Relaxed structures: TaNbW2Se8

In TaNbW2Se8, every Se atom was replaced by S or Te. Each began in the structure of TaNbW2Se8, and the atoms and the lattice relaxed within its symmetry.

TaNbW2Se8 (P-6m2), relaxed in rev-vdW-DF2 (Quantum ESPRESSO):
{"group": "P-6m2", "cell": {"a": 3.375, "c": 25.985}, "sites": [["Nb", "1a", 0, 0, 0], ["Se", "2g", 0, 0, 0.186], ["Se", "2g", 0, 0, 0.3135], ["Se", "2h", "1/3", "2/3", 0.0658], ["Se", "2h", "1/3", "2/3", 0.4344], ["Ta", "1b", 0, 0, 0.5], ["W", "2h", "1/3", "2/3", 0.2497]]}

TaNbW2Se8 (P-6m2), relaxed in LDA (VASP):
{"group": "P-6m2", "cell": {"a": 3.325, "c": 25.338}, "sites": [["Nb", "1a", 0, 0, 0], ["Se", "2g", 0, 0, 0.1845], ["Se", "2g", 0, 0, 0.3143], ["Se", "2h", "1/3", "2/3", 0.0669], ["Se", "2h", "1/3", "2/3", 0.4332], ["Ta", "1b", 0, 0, 0.5], ["W", "2h", "1/3", "2/3", 0.2493]]}

TaNbW2Se8 (P-6m2), relaxed in vdW-DF-C09 (SIESTA):
{"group": "P-6m2", "cell": {"a": 3.364, "c": 25.511}, "sites": [["Nb", "1a", 0, 0, 0], ["Se", "2g", 0, 0, 0.1846], ["Se", "2g", 0, 0, 0.3159], ["Se", "2h", "1/3", "2/3", 0.0673], ["Se", "2h", "1/3", "2/3", 0.4329], ["Ta", "1b", 0, 0, 0.5], ["W", "2h", "1/3", "2/3", 0.2503]]}

TaNbW2S8 (P-6m2), relaxed in LDA (VASP):
{"group": "P-6m2", "cell": {"a": 3.202, "c": 23.992}, "sites": [["Nb", "1a", 0, 0, 0], ["S", "2g", 0, 0, 0.1853], ["S", "2g", 0, 0, 0.3135], ["S", "2h", "1/3", "2/3", 0.0659], ["S", "2h", "1/3", "2/3", 0.4341], ["Ta", "1b", 0, 0, 0.5], ["W", "2h", "1/3", "2/3", 0.2494]]}

TaNbW2S8 (P-6m2), relaxed in vdW-DF-C09 (SIESTA):
{"group": "P-6m2", "cell": {"a": 3.225, "c": 23.971}, "sites": [["Nb", "1a", 0, 0, 0], ["S", "2g", 0, 0, 0.185], ["S", "2g", 0, 0, 0.3151], ["S", "2h", "1/3", "2/3", 0.0668], ["S", "2h", "1/3", "2/3", 0.4335], ["Ta", "1b", 0, 0, 0.5], ["W", "2h", "1/3", "2/3", 0.25]]}

TaNbW2Te8 (P-6m2), relaxed in LDA (VASP):
{"group": "P-6m2", "cell": {"a": 3.549, "c": 27.092}, "sites": [["Nb", "1a", 0, 0, 0], ["Ta", "1b", 0, 0, 0.5], ["Te", "2g", 0, 0, 0.1837], ["Te", "2g", 0, 0, 0.3151], ["Te", "2h", "1/3", "2/3", 0.068], ["Te", "2h", "1/3", "2/3", 0.432], ["W", "2h", "1/3", "2/3", 0.2494]]}

TaNbW2Te8 (P-6m2), relaxed in vdW-DF-C09 (SIESTA):
{"group": "P-6m2", "cell": {"a": 3.592, "c": 27.375}, "sites": [["Nb", "1a", 0, 0, 0], ["Ta", "1b", 0, 0, 0.5], ["Te", "2g", 0, 0, 0.1839], ["Te", "2g", 0, 0, 0.3161], ["Te", "2h", "1/3", "2/3", 0.0684], ["Te", "2h", "1/3", "2/3", 0.4318], ["W", "2h", "1/3", "2/3", 0.25]]}

TaNbW2S8 (P-6m2), held on the lattice of TaNbW2Se8, relaxed in rev-vdW-DF2 (Quantum ESPRESSO):
{"group": "P-6m2", "cell": {"a": 3.375, "c": 25.983}, "sites": [["Nb", "1a", 0, 0, 0], ["S", "2g", 0, 0, 0.1906], ["S", "2g", 0, 0, 0.3071], ["S", "2h", "1/3", "2/3", 0.06], ["S", "2h", "1/3", "2/3", 0.4402], ["Ta", "1b", 0, 0, 0.5], ["W", "2h", "1/3", "2/3", 0.2488]]}

TaNbW2S8 (P-6m2), held on the lattice of TaNbW2Se8, relaxed in LDA (VASP):
{"group": "P-6m2", "cell": {"a": 3.325, "c": 25.338}, "sites": [["Nb", "1a", 0, 0, 0], ["S", "2g", 0, 0, 0.1891], ["S", "2g", 0, 0, 0.3075], ["S", "2h", "1/3", "2/3", 0.0609], ["S", "2h", "1/3", "2/3", 0.4391], ["Ta", "1b", 0, 0, 0.5], ["W", "2h", "1/3", "2/3", 0.2483]]}

TaNbW2S8 (P-6m2), held on the lattice of TaNbW2Se8, relaxed in vdW-DF-C09 (SIESTA):
{"group": "P-6m2", "cell": {"a": 3.364, "c": 25.516}, "sites": [["Nb", "1a", 0, 0, 0], ["S", "2g", 0, 0, 0.1892], ["S", "2g", 0, 0, 0.3085], ["S", "2h", "1/3", "2/3", 0.0612], ["S", "2h", "1/3", "2/3", 0.439], ["Ta", "1b", 0, 0, 0.5], ["W", "2h", "1/3", "2/3", 0.2488]]}
